Li6CdCl8 (Fm-3m)

This crystal was modelled from Na6CdCl8 (Fm-3m) by replacing Na by Li.

We optimised the atoms and lattice with plane-wave PBE in Quantum ESPRESSO, keeping the symmetry. We then ran PBEsol (VASP) on the result. For comparison we relaxed it with the machine-learned potential PET-MAD-S 1.6.

Computing times, on virtual CPUs of a shared server
Method | k-points | One run
PBE (Quantum ESPRESSO) | 4×4×4 | 2.4 min on 2 CPUs
PBEsol (VASP) | 4×4×4 | not given
PET-MAD-S 1.6 | n/a | under 1 s on 1 CPU
One run is the wall time to compute the 15-atom cell from scratch, at fixed geometry with those k-points, plus any analysis of its bands, orbitals and charges, which differs between methods.

The crystal is cubic (Fm-3m). Its primitive cell in extended XYZ format, in Å:
15
Lattice="0 5.2344 5.2344 5.2344 0 5.2344 5.2344 5.2344 0" pbc="T T T"
Li 2.617 2.617 5.234
Li 2.617 0 2.617
Li 0 2.617 2.617
Li 5.234 2.617 2.617
Li 2.617 5.234 2.617
Li 2.617 2.617 0
Cl 5.234 7.843 5.234
Cl 2.617 2.617 2.617
Cl 7.852 7.852 7.852
Cl 5.234 2.626 5.234
Cl 7.843 5.234 5.234
Cl 2.626 5.234 5.234
Cl 5.234 5.234 7.843
Cl 5.234 5.234 2.626
Cd 0 0 0

Li has 6 Cl at 2.62 Å; Cd has 6 Cl at 2.63 Å.

At 0 K, PET-MAD-S 1.6 finds no imaginary vibration at the zone centre.

Property | Method and value
Band gap (eV) | PBE gives 4.16, PBEsol gives 4.04
Formation energy (eV/atom) | PBE gives −1.695, PET-MAD-S 1.6 gives −1.937
Volume per atom (Å³) | PBE gives 19.12, PET-MAD-S 1.6 gives 18.55
Bulk modulus (GPa) | PET-MAD-S 1.6 gives 31
Harmonic-mean electron mass (m_e) | PBEsol gives 0.469

In PBE the gap is direct; the valence edge is mainly Cl p; the conduction edge is mainly Cd s and Cl p. mBJ in the program VASP has no result, as it failed a test of convergence.